Crystal record: W12Pt2AgAl (P2/m)

W12Pt2AgAl was derived from Mo12Pt2AgAl (P2/m; itself made from Mo3Pt by substitution) by replacing Mo by W.

Method
The geometry is from PBE (VASP, 450 eV cutoff) under symmetry constraints. Values from the machine-learned potential MACE-MPA-0 and LAK (VASP) follow a separate relaxation.

Computing times, on virtual CPUs of a shared server
Method | k-points | One run
PBE (VASP) | 5×6×5 | 2.5 min on 8 CPUs
LAK (VASP) | 5×6×5 | 3.3 min on 6 CPUs
MACE-MPA-0 | n/a | under 1 s on 1 CPU
One run is the wall time to compute the 16-atom cell from scratch, at fixed geometry with those k-points, plus any analysis of its bands, orbitals and charges, which differs between methods.

The density of states is a broadened average over interpolated bands, and can be 20% or more from the value at the Fermi level itself.

Structure
The crystal is monoclinic (P2/m). Its primitive cell in POSCAR format:
W12Pt2AgAl
1.0
-0.0163 7.1053 0
0 0 5.0412
7.1386 0.0037 0
Al W Ag Pt
1 12 1 2
Direct
0 0.5 0.5
0.1234 0 0.3759
0.8766 0 0.6241
0.1212 0.5 0.1302
0.3689 0.5 0.377
0.7527 0.2514 0.251
0.7527 0.7486 0.251
0.6234 0 0.8762
0.3766 0 0.1238
0.6311 0.5 0.623
0.8788 0.5 0.8698
0.2473 0.2514 0.749
0.2473 0.7486 0.749
0.5 0 0.5
0 0 0
0.5 0.5 0

Properties
Property | PBE | MACE-MPA-0 | LAK
Formation energy (eV/atom) | 0.129 | 0.091 | n/a
Volume per atom (Å³) | 15.98 | 15.70 | 15.93
Bulk modulus (GPa) | n/a | 298 | n/a
Density of states within 0.4 eV of E_F (states/eV per atom) | 0.72 | n/a | 0.66

It has no band gap in PBE, and the states at the Fermi level are mainly W d.

Stability
At 0 K, MACE-MPA-0 finds no imaginary vibration in a supercell of 32 atoms. In PBE it is unstable against its elements.